Relaxed structures: HfPtNiZn

The amount of Ti in HfPtNiZn was varied, by putting it in place of one Hf atom in cells of 32 and 16 atoms. In each cell the atoms and the lattice relaxed.

HfPtNiZn (F-43m), relaxed in PBEsol (our DFT code):
{"group": "F-43m", "cell": {"a": 6.193}, "sites": [["Hf", "4a", 0, 0, 0], ["Ni", "4c", 0.25, 0.25, 0.25], ["Pt", "4d", 0.25, 0.25, 0.75], ["Zn", "4b", 0, 0, 0.5]]}

HfPtNiZn (F-43m), relaxed in LDA (GPAW):
{"group": "F-43m", "cell": {"a": 6.13}, "sites": [["Hf", "4a", 0, 0, 0], ["Ni", "4c", 0.25, 0.25, 0.25], ["Pt", "4d", 0.25, 0.25, 0.75], ["Zn", "4b", 0, 0, 0.5]]}

HfPtNiZn (F-43m), relaxed in r2SCAN+rVV10 (VASP):
{"group": "F-43m", "cell": {"a": 6.199}, "sites": [["Hf", "4a", 0, 0, 0], ["Ni", "4c", 0.25, 0.25, 0.25], ["Pt", "4d", 0.25, 0.25, 0.75], ["Zn", "4b", 0, 0, 0.5]]}

HfPtNiZn (F-43m), relaxed in HSE06 (our DFT code):
{"group": "F-43m", "cell": {"a": 6.243}, "sites": [["Hf", "4a", 0, 0, 0], ["Ni", "4c", 0.25, 0.25, 0.25], ["Pt", "4d", 0.25, 0.25, 0.75], ["Zn", "4b", 0, 0, 0.5]]}

Ti substituting for Hf in HfPtNiZn (F-43m), 12.5% Ti, relaxed in r2SCAN (our DFT code):
{"group": "F-43m", "cell": {"a": 12.398}, "sites": [["Hf", "4b", 0, 0, 0.5], ["Hf", "24g", 0.0005, 0.25, 0.75], ["Ni", "16e", 0.1202, 0.1202, 0.1202], ["Ni", "16e", 0.1253, 0.1253, 0.6253], ["Pt", "16e", 0.1219, 0.1219, 0.8781], ["Pt", "16e", 0.1251, 0.1251, 0.3749], ["Ti", "4a", 0, 0, 0], ["Zn", "4c", 0.25, 0.25, 0.25], ["Zn", "4d", 0.25, 0.25, 0.75], ["Zn", "24f", 0, 0, 0.2498]]}

Ti substituting for Hf in HfPtNiZn (F-43m), 12.5% Ti, relaxed in PBEsol (our DFT code):
{"group": "F-43m", "cell": {"a": 12.339}, "sites": [["Hf", "4b", 0, 0, 0.5], ["Hf", "24g", 0.0005, 0.25, 0.75], ["Ni", "16e", 0.1203, 0.1203, 0.1203], ["Ni", "16e", 0.1253, 0.1253, 0.6253], ["Pt", "16e", 0.1218, 0.1218, 0.8782], ["Pt", "16e", 0.1251, 0.1251, 0.3749], ["Ti", "4a", 0, 0, 0], ["Zn", "4c", 0.25, 0.25, 0.25], ["Zn", "4d", 0.25, 0.25, 0.75], ["Zn", "24f", 0, 0, 0.25]]}

Ti substituting for Hf in HfPtNiZn (F-43m), 12.5% Ti, relaxed in HSE06 (our DFT code):
{"group": "F-43m", "cell": {"a": 12.436}, "sites": [["Hf", "4b", 0, 0, 0.5], ["Hf", "24g", 0.0005, 0.25, 0.75], ["Ni", "16e", 0.12, 0.12, 0.12], ["Ni", "16e", 0.1254, 0.1254, 0.6254], ["Pt", "16e", 0.1218, 0.1218, 0.8782], ["Pt", "16e", 0.125, 0.125, 0.375], ["Ti", "4a", 0, 0, 0], ["Zn", "4c", 0.25, 0.25, 0.25], ["Zn", "4d", 0.25, 0.25, 0.75], ["Zn", "24f", 0, 0, 0.2495]]}

Ti substituting for Hf in HfPtNiZn (F-43m), 25% Ti, relaxed in r2SCAN (our DFT code):
{"group": "P-43m", "cell": {"a": 6.176}, "sites": [["Hf", "3c", 0, 0.5, 0.5], ["Ni", "4e", 0.2399, 0.2399, 0.2399], ["Pt", "4e", 0.2435, 0.2435, 0.7565], ["Ti", "1a", 0, 0, 0], ["Zn", "1b", 0.5, 0.5, 0.5], ["Zn", "3d", 0, 0, 0.5]]}

Ti substituting for Hf in HfPtNiZn (F-43m), 25% Ti, relaxed in PBEsol (our DFT code):
{"group": "P-43m", "cell": {"a": 6.147}, "sites": [["Hf", "3c", 0, 0.5, 0.5], ["Ni", "4e", 0.2401, 0.2401, 0.2401], ["Pt", "4e", 0.2434, 0.2434, 0.7566], ["Ti", "1a", 0, 0, 0], ["Zn", "1b", 0.5, 0.5, 0.5], ["Zn", "3d", 0, 0, 0.5]]}

Ti substituting for Hf in HfPtNiZn (F-43m), 25% Ti, relaxed in LDA (GPAW):
{"group": "P-43m", "cell": {"a": 6.085}, "sites": [["Hf", "3c", 0, 0.5, 0.5], ["Ni", "4e", 0.2402, 0.2402, 0.2402], ["Pt", "4e", 0.2435, 0.2435, 0.7565], ["Ti", "1a", 0, 0, 0], ["Zn", "1b", 0.5, 0.5, 0.5], ["Zn", "3d", 0, 0, 0.5]]}

Ti substituting for Hf in HfPtNiZn (F-43m), 25% Ti, relaxed in r2SCAN+rVV10 (VASP):
{"group": "P-43m", "cell": {"a": 6.156}, "sites": [["Hf", "3c", 0, 0.5, 0.5], ["Ni", "4e", 0.2409, 0.2409, 0.2409], ["Pt", "4e", 0.2441, 0.2441, 0.7559], ["Ti", "1a", 0, 0, 0], ["Zn", "1b", 0.5, 0.5, 0.5], ["Zn", "3d", 0, 0, 0.5]]}

Ti substituting for Hf in HfPtNiZn (F-43m), 25% Ti, relaxed in HSE06 (our DFT code):
{"group": "P-43m", "cell": {"a": 6.193}, "sites": [["Hf", "3c", 0, 0.5, 0.5], ["Ni", "4e", 0.2393, 0.2393, 0.2393], ["Pt", "4e", 0.2431, 0.2431, 0.7569], ["Ti", "1a", 0, 0, 0], ["Zn", "1b", 0.5, 0.5, 0.5], ["Zn", "3d", 0, 0, 0.5]]}
